Tetragonal CoCu2Ni2 from first principles

This crystal was derived from CoPd2Ni2 (I4mm; itself made from Ni by substitution) by replacing Pd by Cu.

Method
Structure relaxed by PBEsol in our DFT code. Also run on that structure: the hybrid HSE06 (our DFT code) and r2SCAN (VASP). Relaxed separately: the machine-learned potential PET-OMat-S.

Computing times, on virtual CPUs of a shared AMD EPYC server
Method | k-points | One run
PBEsol (our DFT code) | 13×13×13 | 2.1 min on 1 CPU
r2SCAN (VASP) | 13×13×13 | not given
HSE06 (our DFT code) | 11×11×11 | 56 s on 16 CPUs
HSE12 (our DFT code) | 11×11×11 | 98 s on 16 CPUs
PET-OMat-S | n/a | under 1 s on 1 CPU
One run is the wall time to compute the 5-atom cell from scratch, at fixed geometry with those k-points, plus any analysis of its bands, orbitals and charges, which differs between methods.

HSE06 tends to make a metal's bands too wide and its moments too large, so a GGA is often nearer to measurement. The density of states is a broadened average over interpolated bands, and can be 20% or more from the value at the Fermi level itself. The spins were started parallel, and another order may lie lower.

Properties
Property | Method and value
Formation energy (eV/atom) | PBEsol gives 0.056, PET-OMat-S gives 0.049
Spin moment per atom (μB) | PBEsol gives 0.46, HSE06 gives 0.63, r2SCAN gives 0.54
Volume per atom (Å³) | PBEsol gives 10.73, PET-OMat-S gives 11.16
Bulk modulus (GPa) | PET-OMat-S gives 177
Density of states at E_F (states/eV per atom) | PBEsol gives 0.97, HSE06 gives 0.39, r2SCAN gives 0.82

It has no band gap in PBEsol, and the states at the Fermi level are mainly Ni d and Co d. It has none in HSE06 or HSE12 either.

Stability
At 0 K, PET-OMat-S finds no imaginary vibration in a supercell of 80 atoms. In PBEsol it is unstable against its elements.

Structure
Tetragonal, I4mm (No. 107), with a = 2.466 Å, c = 17.637 Å
Co 2a (0, 0, 0.3968)
Ni 2a (0, 0, 0.6002), 2a (0, 0, 0.8027)
Cu 2a (0, 0, 0.0001), 2a (0, 0, 0.2002)